Rb2PdS2 (Cmc21)

Rb2PdS2 was built from Na2PdS2 (Cmc21) by replacing Na by Rb.

Method
Structure relaxed by PBEsol in the program VASP. Also run on that structure: the hybrid HSE06 (VASP). Relaxed separately: the machine-learned potential PET-OMat-S and r2SCAN (VASP).

Computing times, on virtual CPUs of a shared Intel Xeon server
Method | k-points | One run
PBEsol (VASP) | 7×7×2 | 6.4 min on 1 CPU
r2SCAN (VASP) | 7×7×2 | 2.9 min on 6 CPUs
HSE06 (VASP) | 4×4×1 | 5.6 min on 12 CPUs
DD-RSH-CAM (VASP) | 4×4×1 | 10 min on 8 CPUs
PET-OMat-S | n/a | under 1 s on 1 CPU
One run is the wall time to compute the 10-atom cell from scratch, at fixed geometry with those k-points, plus any analysis of its bands, orbitals and charges, which differs between methods. One run of DD-RSH-CAM (VASP) leaves out the run for its permittivity.

The formation energy's elemental references include the S8 molecule.

Structure
Orthorhombic, Cmc21 (No. 36), with a = 3.643 Å, b = 11.960 Å, c = 12.158 Å
Rb 4a (0, 0.0798, 0.9929), 4a (0, 0.6695, 0.2883)
S 4a (0, 0.0552, 0.7277), 4a (0, 0.1987, 0.5242)
Pd 4a (0, 0.3724, 0.1262)

Properties
Property | Method and value
Band gap (eV) | PBEsol gives 1.08, HSE06 gives 2.34, r2SCAN gives 1.33
Formation energy (eV/atom) | PBEsol gives −0.903, PET-OMat-S gives −0.875
Volume per atom (Å³) | PBEsol gives 26.49, PET-OMat-S gives 28.00, r2SCAN gives 27.34
Bulk modulus (GPa) | PBEsol gives 35, PET-OMat-S gives 30, r2SCAN gives 35
Harmonic-mean electron mass (m_e) | PBEsol gives 0.753
Shear modulus (GPa) | PBEsol gives 12, PET-OMat-S gives 11, r2SCAN gives 11
Debye temperature from elasticity (K) | PBEsol gives 188, PET-OMat-S gives 183, r2SCAN gives 184

In PBEsol the gap is indirect; the valence edge is mainly Pd d and S p; the conduction edge is mainly Pd d and S p. The hybrid DD-RSH-CAM in the program VASP disagrees on the band gap, giving 3.13 eV. Local-orbital vdW-DF-C09 in the program SIESTA disagrees on the formation energy, giving −1.170 eV/atom.

Stability
At 0 K, PBEsol finds no imaginary vibration at the zone centre.